Relaxed structures: MgZr3

One point defect at a time was put into MgZr3: Mg vacancy; Mg-on-Zr antisite (site 2 of 2); Mg interstitial. The perfect cell has 32 atoms. Its lattice was held, and the atoms relaxed.

MgZr3 (Pmmn), relaxed in PBEsol:
{"group": "Pmmn", "origin": 2, "cell": {"a": 5.134, "b": 6.194, "c": 5.492}, "sites": [["Mg", "2a", 0.25, 0.25, 0.8366], ["Zr", "2b", 0.25, 0.75, 0.8404], ["Zr", "4e", 0.25, 0.5015, 0.3386]]}

A neutral Mg vacancy in MgZr3 (Pmmn), 32-atom cell, relaxed in r2SCAN:
{"group": "Imm2", "cell": {"a": 10.363, "b": 12.54, "c": 11.187}, "sites": [["Mg", "2a", 0, 0, 0.1698], ["Mg", "2a", 0, 0, 0.6687], ["Mg", "2b", 0, 0.5, 0.6701], ["Mg", "8e", 0.2492, 0.2503, 0.8309], ["Zr", "4c", 0.2458, 0.5, 0.3242], ["Zr", "4c", 0.248, 0.5, 0.8282], ["Zr", "4d", 0, 0.1244, 0.9189], ["Zr", "4d", 0, 0.1266, 0.421], ["Zr", "4d", 0, 0.251, 0.6724], ["Zr", "4d", 0, 0.2534, 0.1734], ["Zr", "4d", 0, 0.3731, 0.4235], ["Zr", "4d", 0, 0.3737, 0.9248], ["Zr", "8e", 0.2492, 0.124, 0.0774], ["Zr", "8e", 0.2495, 0.1235, 0.5793]]}

A neutral Mg vacancy in MgZr3 (Pmmn), 32-atom cell, relaxed in PBEsol:
{"group": "Imm2", "cell": {"a": 10.268, "b": 12.389, "c": 10.983}, "sites": [["Mg", "2a", 0, 0, 0.1698], ["Mg", "2a", 0, 0, 0.6683], ["Mg", "2b", 0, 0.5, 0.6702], ["Mg", "8e", 0.249, 0.2503, 0.831], ["Zr", "4c", 0.2466, 0.5, 0.3263], ["Zr", "4c", 0.2481, 0.5, 0.8305], ["Zr", "4d", 0, 0.1243, 0.9188], ["Zr", "4d", 0, 0.1267, 0.4202], ["Zr", "4d", 0, 0.2508, 0.67], ["Zr", "4d", 0, 0.255, 0.1713], ["Zr", "4d", 0, 0.3741, 0.4219], ["Zr", "4d", 0, 0.3746, 0.9247], ["Zr", "8e", 0.2492, 0.1243, 0.0781], ["Zr", "8e", 0.2496, 0.1236, 0.5799]]}

A neutral Mg-on-Zr antisite (site 2 of 2) in MgZr3 (Pmmn), 32-atom cell, relaxed in r2SCAN:
32
Lattice="-5.1817 -6.27 -5.5935 5.1817 6.27 -5.5935 5.1817 -6.27 -5.5935" pbc="T T T"
Zr 5.164 -4.678 -14.855
Zr 2.591 -7.838 -13.083
Zr 2.591 -4.731 -13.1
Zr 5.158 -3.141 -12.032
Zr 2.591 -6.191 -10.36
Mg 2.591 -9.397 -10.25
Mg 2.591 -3.11 -10.282
Mg 7.772 -3.116 -10.282
Zr 2.591 0.034 -10.331
Zr 7.772 -0.023 -10.297
Zr 0.002 -7.829 -9.286
Zr -0.015 -4.676 -9.308
Zr 5.197 -4.676 -9.308
Zr 5.2 1.592 -9.262
Zr 0.024 -1.591 -9.241
Zr 5.158 -1.591 -9.241
Zr 2.591 -4.72 -7.587
Mg 2.591 -7.876 -7.488
Zr -2.591 -7.828 -7.518
Zr -2.591 -4.732 -7.507
Zr 2.591 -1.581 -7.457
Zr 2.591 1.513 -7.538
Mg 0.011 -6.27 -6.503
Mg 5.171 -6.27 -6.503
Mg -0.003 -0.003 -6.497
Mg 5.185 -0.003 -6.497
Zr 0.002 -3.144 -6.439
Zr 5.18 -3.144 -6.439
Zr 5.205 3.129 -6.439
Zr 2.591 0.012 -4.759
Mg 2.591 -3.154 -4.696
Zr -0.002 -1.559 -3.693

A neutral Mg-on-Zr antisite (site 2 of 2) in MgZr3 (Pmmn), 32-atom cell, relaxed in PBEsol:
32
Lattice="-5.134 -6.1944 -5.4916 5.134 6.1944 -5.4916 5.134 -6.1944 -5.4916" pbc="T T T"
Zr 5.118 -4.623 -14.594
Zr 2.567 -4.667 -12.852
Zr 2.567 -7.746 -12.842
Zr 5.111 -3.115 -11.835
Zr 2.567 -6.118 -10.152
Mg 2.567 -9.276 -10.063
Mg 2.567 -3.068 -10.095
Mg 7.701 -3.079 -10.097
Zr 2.567 0.038 -10.12
Zr 7.701 -0.011 -10.079
Zr -0.001 -7.729 -9.124
Zr -0.012 -4.622 -9.142
Zr 5.146 -4.622 -9.142
Zr 0.023 -1.563 -9.085
Zr 5.111 -1.563 -9.085
Zr 5.15 1.572 -9.103
Zr -2.567 -7.746 -7.378
Zr -2.567 -4.676 -7.36
Zr 2.567 -4.652 -7.43
Zr 2.567 1.485 -7.392
Mg 2.567 -7.777 -7.345
Zr 2.567 -1.569 -7.316
Mg 0.011 -6.198 -6.385
Mg 5.123 -6.198 -6.385
Mg -0.004 -0.007 -6.383
Mg 5.138 -0.007 -6.383
Zr -0.001 -3.106 -6.345
Zr 5.135 -3.106 -6.345
Zr 5.157 3.08 -6.344
Zr 2.567 0.01 -4.65
Mg 2.567 -3.112 -4.608
Zr 0.001 -1.535 -3.632

A neutral Mg interstitial in MgZr3 (Pmmn), 32-atom cell, relaxed in r2SCAN:
33
Lattice="-5.1817 -6.27 -5.5935 5.1817 6.27 -5.5935 5.1817 -6.27 -5.5935" pbc="T T T"
Zr 5.198 -4.696 -14.822
Zr 2.588 -7.739 -13.191
Zr 2.654 -4.667 -12.914
Zr 5.219 -3.135 -12.003
Mg 2.012 -9.405 -10.883
Zr 7.89 -0.037 -10.308
Zr 2.686 -6.414 -10.236
Mg 2.593 -3.135 -10.207
Zr 2.686 0.144 -10.236
Zr 5.183 -4.633 -9.376
Zr 5.183 -1.637 -9.376
Zr 0.078 -4.685 -9.286
Zr 0.078 -1.585 -9.286
Zr 0.016 -7.844 -9.228
Zr 5.502 1.259 -9.181
Zr -2.593 -4.801 -7.597
Zr 2.53 -4.675 -7.397
Zr 2.53 -1.595 -7.397
Zr -2.527 -7.872 -7.321
Zr 2.531 -7.648 -7.346
Zr 2.531 1.378 -7.346
Zr 4.9 -3.135 -6.589
Mg -0.019 -6.225 -6.464
Mg -0.019 -0.045 -6.464
Zr 5.17 3.135 -6.486
Zr -0.147 -3.135 -6.362
Mg 5.238 -0.061 -6.432
Zr 2.709 0.037 -4.714
Mg 2.663 3.135 -4.662
Mg 2.571 -3.135 -4.591
Zr 0.32 -1.259 -3.588
Mg -1.586 -3.135 -3.547
Mg 0.056 0.061 -0.838

A neutral Mg interstitial in MgZr3 (Pmmn), 32-atom cell, relaxed in PBEsol:
33
Lattice="-5.134 -6.1944 -5.4916 5.134 6.1944 -5.4916 5.134 -6.1944 -5.4916" pbc="T T T"
Zr 5.148 -4.657 -14.537
Zr 2.561 -7.652 -12.932
Zr 2.626 -4.618 -12.682
Zr 5.156 -3.097 -11.812
Mg 1.941 -9.292 -10.659
Zr 7.828 -0.026 -10.102
Zr 2.667 -6.337 -10.023
Mg 2.574 -3.097 -10.01
Zr 2.667 0.143 -10.023
Zr 5.147 -4.571 -9.21
Zr 5.147 -1.624 -9.21
Zr 0.073 -4.625 -9.12
Zr 0.073 -1.569 -9.12
Zr 0.014 -7.732 -9.045
Zr 5.465 1.211 -9.016
Zr -2.573 -4.737 -7.441
Zr 2.491 -4.628 -7.27
Zr 2.491 -1.567 -7.27
Zr -2.508 -7.771 -7.19
Zr 2.511 -7.578 -7.208
Zr 2.511 1.384 -7.208
Zr 4.828 -3.097 -6.515
Zr 5.134 3.097 -6.392
Mg -0.018 -6.153 -6.35
Mg 5.185 -6.126 -6.312
Zr -0.143 -3.097 -6.276
Mg 5.185 -0.068 -6.312
Mg -0.018 -0.042 -6.35
Zr 2.694 0.026 -4.61
Mg 2.64 3.097 -4.578
Mg 2.545 -3.097 -4.499
Mg -1.516 -3.097 -3.523
Zr 0.331 -1.211 -3.524
